Relaxed structures: Sn3S2Se4

In a sheet of Sn3S2Se4, a fraction x of the Sn atoms was replaced by Ge. Every composition used one cell of 18 atoms with 6 of these sites, and the atoms and the in-plane lattice relaxed.

A sheet of Sn2GeS2Se4, relaxed in PBEsol (GPAW):
18
Lattice="9.6982 -0.0056 0 -1.3984 7.2294 0 0 0 16.1999" pbc="T T F"
Se 7.242 1.317 6.494
Se 3.687 2.681 6.546
Se 6.534 5.084 6.498
Se 3.146 6.151 6.587
S 1.059 0.204 6.663
S 0.453 3.847 6.705
Sn 3.126 0.593 8.131
Sn -0.35 1.807 8.1
Sn 5.873 3.016 8.069
Ge 2.397 4.228 8.121
Sn -1.049 5.422 8.1
Ge 5.203 6.61 8.079
S 7.94 3.405 9.537
S 7.148 6.991 9.495
Se 4.455 4.687 9.613
Se 5.312 0.928 9.654
Se 1.757 2.292 9.706
Se 1.066 5.755 9.702

A sheet of Sn3Ge3S4Se8, relaxed in PBEsol (GPAW):
18
Lattice="9.5985 -0.0048 0 -1.3835 7.1501 0 0 0 16.1672" pbc="T T F"
Se 7.283 1.335 6.513
Se 3.665 2.647 6.519
Se 6.463 5.039 6.483
Se 3.099 6.088 6.559
S 0.972 0.284 6.68
S 0.41 3.708 6.714
Sn 3.067 0.594 8.107
Ge -0.346 1.788 8.084
Sn 5.84 2.977 8.06
Ge 2.359 4.159 8.097
Sn -1.038 5.363 8.084
Ge 5.164 6.561 8.071
S 7.934 3.286 9.487
S 7.113 7.013 9.453
Se 5.242 0.923 9.648
Se 4.424 4.632 9.608
Se 1.624 2.236 9.654
Se 1.061 5.681 9.684

A sheet of SnGe5S4Se8, relaxed in PBEsol (GPAW):
18
Lattice="9.3849 0.0062 0 -1.3446 6.9937 0 0 0 16.1017" pbc="T T F"
Se 7.07 1.369 6.5
Se 6.27 4.855 6.473
Se 3.669 2.521 6.565
Se 2.961 6.029 6.555
S 1.049 0.293 6.676
S 0.419 3.618 6.675
Ge 5.719 2.905 8.031
Ge 5.02 6.431 8.027
Ge 2.994 0.598 8.071
Ge -0.336 1.748 8.051
Ge 2.348 4.066 8.074
Sn -1.008 5.245 8.051
S 7.664 3.21 9.426
S 6.949 6.878 9.426
Se 5.044 0.982 9.537
Se 4.407 4.468 9.547
Se 1.643 2.134 9.601
Se 1.098 5.642 9.629

A sheet of Ge3S2Se4, relaxed in PBEsol (GPAW) (doubtful: the k-mesh, or the interpolation on it, may be too coarse):
18
Lattice="9.3936 0.0493 0 -1.3137 6.7618 0 0 0 16.069" pbc="T T F"
Se 7.081 1.36 6.477
Se 3.682 2.484 6.51
Se 6.425 4.741 6.477
Se 3.026 5.864 6.51
S 1.019 0.194 6.68
S 0.362 3.575 6.68
Ge 2.991 0.586 8.019
Ge -0.328 1.69 8.034
Ge 2.334 3.967 8.019
Ge -0.985 5.071 8.034
Ge 5.746 2.844 8.05
Ge 5.089 6.225 8.05
S 7.718 3.236 9.389
S 7.061 6.617 9.389
Se 5.054 0.947 9.559
Se 1.655 2.07 9.592
Se 4.397 4.328 9.559
Se 0.999 5.451 9.592
